Computed properties of TaNb5N6 (P3m1)

The starting structure is that of NbN (P6_3mc), with 1/6 of the Nb replaced by Ta in one ordered arrangement.

We optimised the atoms and lattice with plane-wave r2SCAN in VASP, keeping the symmetry. For comparison we relaxed it with PBE (Quantum ESPRESSO) and the machine-learned potential MACE-MPA-0.

Computing times, on virtual CPUs of a shared server
Method | k-points | One run
r2SCAN (VASP) | 12×12×2 | not given
r2SCAN (GPAW) | 12×12×2 | 7.8 min on 8 CPUs
PBE (Quantum ESPRESSO) | 12×12×2 | not given
SCAN (VASP) | 12×12×2 | not given
MACE-MPA-0 | n/a | under 1 s on 1 CPU
One run is the wall time to compute the 12-atom cell from scratch, at fixed geometry with those k-points, plus any analysis of its bands, orbitals and charges, which differs between methods.

A machine-learned potential finds that this structure, once disturbed, distorts and gains at least 32 meV per atom. The density of states is a broadened average over interpolated bands, and can be 20% or more from the value at the Fermi level itself.

The crystal is trigonal (P3m1). Its primitive cell in POSCAR format:
TaNb5N6
1.0
3.1687 0 0
-1.5844 2.7442 0
0 0 18.0777
N Nb Ta
6 5 1
Direct
0.3333 0.6667 0.1176
0.6667 0.3333 0.2857
0.3333 0.6667 0.4523
0.6667 0.3333 0.6187
0.3333 0.6667 0.7849
0.6667 0.3333 0.9532
0.6667 0.3333 0.1769
0.3333 0.6667 0.3431
0.6667 0.3333 0.5096
0.3333 0.6667 0.6761
0.6667 0.3333 0.8429
0.3333 0.6667 0.0091

Property | r2SCAN | PBE | MACE-MPA-0
Formation energy (eV/atom) | −0.948 | −0.782 | −0.784
Volume per atom (Å³) | 13.10 | 13.23 | 12.90
Bulk modulus (GPa) | n/a | n/a | 222
Density of states within 0.4 eV of E_F (states/eV per atom) | 0.29 | 0.35 | n/a

It has no band gap in r2SCAN, and the states at the Fermi level are mainly Nb d.

At 0 K, MACE-MPA-0 finds it unstable, with imaginary vibration in a supercell of 48 atoms (down to 45i cm⁻¹).